VRuRhZn (F-43m)

The starting structure is a calculated one from the Alexandria database (agm001310968).

Structure relaxed by r2SCAN in our DFT code. Relaxed separately: PBEsol (our DFT code) and the machine-learned potential MACE-MPA-0.

Computing times, on virtual CPUs of a shared Intel Xeon server
Method | k-points | One run
r2SCAN (our DFT code) | 11×11×11 | 42 s on 1 CPU
r2SCAN (VASP) | 11×11×11 | not given
PBEsol (our DFT code) | 11×11×11 | 29 s on 1 CPU
r2SCAN+SOC (our DFT code) | 11×11×11 | 64 s on 1 CPU
HSE06 (our DFT code) | 10×10×10 | 51 s on 6 CPUs
MACE-MPA-0 | n/a | under 1 s on 1 CPU
One run is the wall time to compute the 4-atom cell from scratch, at fixed geometry with those k-points, plus any analysis of its bands, orbitals and charges, which differs between methods.

The Fermi velocity is from interpolated bands, which at times puts it 10 to 20% too low. The density of states is a broadened average over interpolated bands, and can be 20% or more from the value at the Fermi level itself.

The crystal is cubic (F-43m). Its primitive cell in fractional coordinates:
a, b, c = 4.215, 4.215, 4.215 Å; α, β, γ = 60°, 60°, 60°
V 0 0 0
Zn 0.5 0.5 0.5
Ru 0.75 0.75 0.75
Rh 0.25 0.25 0.25

At 0 K, PBEsol finds no imaginary vibration at the zone centre.

Property | r2SCAN | PBEsol | MACE-MPA-0
Formation energy (eV/atom) | −0.449 | −0.363 | −0.337
Volume per atom (Å³) | 13.24 | 13.06 | 13.62
Bulk modulus (GPa) | n/a | 248 | 220
Density of states at E_F (states/eV per atom) | 0.21 | 0.24 | n/a
Shear modulus (GPa) | n/a | 101 | 72
Debye temperature from elasticity (K) | n/a | 445 | 380
Highest phonon at Γ (cm⁻¹) | n/a | 238 | 226
Mean Fermi velocity (10⁵ m/s) | 2.6 | 3.2 | n/a

It has no band gap in r2SCAN, and the states at the Fermi level are mainly V d and Rh d.